Relaxed structures: TiBi2AlO6

Biaxial strain was applied to TiBi2AlO6 in the (0001) plane. Positive strain is tensile. The atoms and the rest of the lattice relaxed, so that the only stress is the imposed one.

TiBi2AlO6 (R-3), -1.2% biaxial strain in the (0001) plane, relaxed in PBEsol:
{"group": "R-3", "cell": {"a": 5.474, "c": 13.043}, "sites": [["Al", "3a", 0, 0, 0], ["Bi", "6c", 0, 0, 0.2415], ["O", "18f", 0.0163, 0.569, 0.7531], ["Ti", "3b", 0, 0, 0.5]]}

TiBi2AlO6 (R-3), +1.2% biaxial strain in the (0001) plane, relaxed in PBEsol:
{"group": "R-3", "cell": {"a": 5.607, "c": 12.778}, "sites": [["Al", "3a", 0, 0, 0], ["Bi", "6c", 0, 0, 0.2396], ["O", "18f", 0.0204, 0.5774, 0.7549], ["Ti", "3b", 0, 0, 0.5]]}

TiBi2AlO6 (R-3), +2.4% biaxial strain in the (0001) plane, relaxed in PBEsol:
{"group": "R-3", "cell": {"a": 5.674, "c": 12.666}, "sites": [["Al", "3a", 0, 0, 0], ["Bi", "6c", 0, 0, 0.2389], ["O", "18f", 0.0221, 0.5805, 0.7556], ["Ti", "3b", 0, 0, 0.5]]}

TiBi2AlO6 (R-3), +2.4% biaxial strain in the (0001) plane, other dimensions held, relaxed in PBEsol:
{"group": "R-3", "cell": {"a": 5.674, "c": 12.9}, "sites": [["Al", "3a", 0, 0, 0], ["Bi", "6c", 0, 0, 0.2357], ["O", "18f", 0.0227, 0.5782, 0.756], ["Ti", "3b", 0, 0, 0.5]]}
